Relaxed structures: RhSb

The outermost plane of Sb on both faces of a (001) film of RhSb was replaced by Ge, As or Bi. The film has 12 atoms in its cell. They relaxed, at the in-plane lattice that an earlier step gave it.

A (001) film of RhSb, about 10 Å thick, relaxed in PBEsol:
12
Lattice="5.9519 0 0 0 3.8837 0 0 0 21.2859" pbc="T T F"
Sb 4.127 0.971 6.418
Rh 5.812 2.913 7.369
Rh 3.003 2.913 7.818
Sb 1.254 0.971 8.355
Sb 4.752 2.913 9.692
Rh 3.002 0.971 10.324
Rh 0.026 0.971 10.962
Sb 1.776 2.913 11.594
Sb 4.23 0.971 12.93
Rh 0.027 2.913 13.468
Rh 2.836 2.913 13.917
Sb 1.151 0.971 14.868

A (001) film of RhSb, about 10 Å thick, relaxed in r2SCAN:
12
Lattice="5.9519 0 0 0 3.8837 0 0 0 21.2859" pbc="T T F"
Sb 4.131 0.971 6.316
Rh 5.825 2.913 7.332
Rh 3.014 2.913 7.74
Sb 1.269 0.971 8.328
Sb 4.73 2.913 9.646
Rh 2.983 0.971 10.352
Rh 0.007 0.971 10.934
Sb 1.754 2.913 11.64
Sb 4.245 0.971 12.958
Rh 0.038 2.913 13.546
Rh 2.849 2.913 13.954
Sb 1.155 0.971 14.97

A (001) film of RhSb, about 10 Å thick, with Ge for the outermost Sb, relaxed in PBEsol:
12
Lattice="5.9519 0 0 0 3.8837 0 0 0 21.4493" pbc="T T F"
Ge 4.184 0.971 7.065
Rh 5.74 2.913 7.413
Rh 2.999 2.913 7.918
Sb 1.227 0.971 8.444
Sb 4.779 2.913 9.81
Rh 3.023 0.971 10.363
Rh 0.047 0.971 11.087
Sb 1.803 2.913 11.639
Sb 4.203 0.971 13.006
Rh 0.023 2.913 13.531
Rh 2.765 2.913 14.036
Ge 1.208 0.971 14.384

A (001) film of RhSb, about 10 Å thick, with Ge for the outermost Sb, relaxed in r2SCAN:
12
Lattice="5.9519 0 0 0 3.8837 0 0 0 21.4493" pbc="T T F"
Ge 4.2 0.971 6.957
Rh 5.757 2.913 7.365
Rh 3.014 2.913 7.829
Sb 1.243 0.971 8.416
Sb 4.748 2.913 9.756
Rh 2.99 0.971 10.396
Rh 0.014 0.971 11.053
Sb 1.772 2.913 11.693
Sb 4.219 0.971 13.033
Rh 0.038 2.913 13.621
Rh 2.781 2.913 14.084
Ge 1.224 0.971 14.493

A (001) film of RhSb, about 10 Å thick, with As for the outermost Sb, relaxed in PBEsol:
12
Lattice="5.9519 0 0 0 3.8837 0 0 0 21.4493" pbc="T T F"
As 4.139 0.971 6.762
Rh 5.752 2.913 7.467
Rh 3.054 2.913 7.892
Sb 1.246 0.971 8.408
Sb 4.767 2.913 9.817
Rh 2.993 0.971 10.353
Rh 0.017 0.971 11.096
Sb 1.791 2.913 11.632
Sb 4.222 0.971 13.042
Rh 0.078 2.913 13.557
Rh 2.776 2.913 13.982
As 1.163 0.971 14.687

A (001) film of RhSb, about 10 Å thick, with As for the outermost Sb, relaxed in r2SCAN:
12
Lattice="5.9519 0 0 0 3.8837 0 0 0 21.4493" pbc="T T F"
As 4.138 0.971 6.647
Rh 5.776 2.913 7.432
Rh 3.067 2.913 7.809
Sb 1.263 0.971 8.379
Sb 4.739 2.913 9.767
Rh 2.967 0.971 10.386
Rh 5.943 0.971 11.064
Sb 1.764 2.913 11.683
Sb 4.239 0.971 13.071
Rh 0.091 2.913 13.64
Rh 2.8 2.913 14.017
As 1.162 0.971 14.803

A (001) film of RhSb, about 10 Å thick, with Bi for the outermost Sb, relaxed in PBEsol:
12
Lattice="5.9519 0 0 0 3.8837 0 0 0 21.4493" pbc="T T F"
Bi 4.112 0.971 6.349
Rh 5.847 2.913 7.464
Rh 2.979 2.913 7.909
Sb 1.268 0.971 8.434
Sb 4.744 2.913 9.76
Rh 3.001 0.971 10.427
Rh 0.025 0.971 11.022
Sb 1.768 2.913 11.689
Sb 4.243 0.971 13.015
Rh 0.003 2.913 13.54
Rh 2.871 2.913 13.986
Bi 1.136 0.971 15.1

A (001) film of RhSb, about 10 Å thick, with Bi for the outermost Sb, relaxed in r2SCAN:
12
Lattice="5.9519 0 0 0 3.8837 0 0 0 21.4493" pbc="T T F"
Bi 4.119 0.971 6.253
Rh 5.857 2.913 7.429
Rh 2.989 2.913 7.831
Sb 1.283 0.971 8.406
Sb 4.721 2.913 9.716
Rh 2.981 0.971 10.452
Rh 0.005 0.971 10.997
Sb 1.746 2.913 11.734
Sb 4.259 0.971 13.043
Rh 0.013 2.913 13.619
Rh 2.882 2.913 14.02
Bi 1.143 0.971 15.196
